Crystal record: ZnHgS2 (R-3m)

ZnHgS2 was derived from CdHgS2 (R-3m; itself made from CdS by substitution) by replacing Cd by Zn.

Method
We optimised the atoms and lattice with plane-wave LDA in GPAW, keeping the symmetry. We then ran r2SCAN+rVV10+SOC (our DFT code) on the result. For comparison we relaxed it with the machine-learned potential MACE-MPA-0.

Computing times, on virtual CPUs of a shared Intel Xeon (Granite Rapids) server
Method | k-points | One run
LDA (GPAW) | 11×11×11 | 5.5 min on 2 CPUs
r2SCAN+rVV10+SOC (our DFT code) | 11×11×11 | not given
MACE-MPA-0 | n/a | under 1 s on 1 CPU
One run is the wall time to compute the 4-atom cell from scratch, at fixed geometry with those k-points, plus any analysis of its bands, orbitals and charges, which differs between methods.

A machine-learned potential finds that this structure, once disturbed, distorts and gains at least 215 meV per atom. The density of states is a broadened average over interpolated bands, and can be 20% or more from the value at the Fermi level itself. The formation energy's elemental references include the S8 molecule. The Fermi velocity is from interpolated bands, which at times puts it 10 to 20% too low.

Structure
The crystal is trigonal (R-3m). Its primitive cell in JSON:
{"lattice_angstrom": [[1.8274, 3.1652, 0.0], [-1.8274, 3.1652, 0.0], [0.0, -2.1101, 6.0514]], "species": ["S", "S", "Zn", "Hg"], "fractional": [[0.2402, 0.2402, 0.7207], [0.7598, 0.7598, 0.2793], [0.5, 0.5, 0.5], [0.0, 0.0, 0.0]]}

Properties
Method | Formation energy (eV/atom) | Volume per atom (Å³) | Density of states at E_F (states/eV per atom) | Mean Fermi velocity (10⁵ m/s)
LDA | −0.380 | 17.50 | 0.30 | 4.5
r2SCAN+rVV10+SOC | n/a | n/a | 0.22 | 4.1
MACE-MPA-0 | −0.203 | 19.31 | n/a | n/a

It has no band gap in LDA, and the states at the Fermi level are mainly S p.

Stability
At 0 K, MACE-MPA-0 finds it unstable, with imaginary vibration at the zone centre (down to 107i cm⁻¹).